Mn2Co3Ni3 (P-4m2)

This crystal was built from Fe2Co3Ni3 (P-4m2; itself made from Ni3Fe by substitution) by replacing Fe by Mn.

How was it computed?
Structure relaxed by PBEsol in our DFT code. Also run on that structure: r2SCAN (VASP) and PBE (Quantum ESPRESSO). Relaxed separately: the machine-learned potential PET-OMat-S.

Computing times, on virtual CPUs of a shared Intel Xeon (Granite Rapids) server
Method | k-points | One run
PBEsol (our DFT code) | 10×10×5 | 1.8 min on 6 CPUs
PBE (Quantum ESPRESSO) | 10×10×5 | not given
r2SCAN (VASP) | 10×10×5 | not given
PET-OMat-S | n/a | under 1 s on 1 CPU
One run is the wall time to compute the 8-atom cell from scratch, at fixed geometry with those k-points, plus any analysis of its bands, orbitals and charges, which differs between methods.

The density of states is a broadened average over interpolated bands, and can be 20% or more from the value at the Fermi level itself. The formation energy's elemental references include antiferromagnetic fcc Mn. Bulk Mn2Co3Ni3 was computed with parallel spins. At its relaxed geometry under PBEsol, the lower of two antiparallel starts ends within 15 meV per magnetic atom, so the true order is left open.

Where are the atoms?
The crystal is tetragonal (P-4m2). Its primitive cell in POSCAR format:
Mn2Co3Ni3
1.0
3.4855 0 0
0 3.4855 0
0 0 6.8871
Mn Co Ni
2 3 3
Direct
0 0 0
0 0 0.5
0.5 0.5 0
0 0.5 0.2457
0.5 0 0.7543
0.5 0 0.2493
0.5 0.5 0.5
0 0.5 0.7507

What is known of its stability?
At 0 K, PET-OMat-S finds no imaginary vibration in a supercell of 64 atoms.

What does the calculation predict?
Property | Method and value
Formation energy (eV/atom) | PBEsol gives 0.000, PET-OMat-S gives −0.019
Spin moment per atom (μB) | PBEsol gives 1.04, r2SCAN gives 1.75, PBE gives 1.17
Volume per atom (Å³) | PBEsol gives 10.46, PET-OMat-S gives 11.13
Bulk modulus (GPa) | PET-OMat-S gives 131
Density of states at E_F (states/eV per atom) | PBEsol gives 1.39, r2SCAN gives 0.75, PBE gives 1.35

It has no band gap in PBEsol, and the states at the Fermi level are mainly Co d, Ni d and Mn d.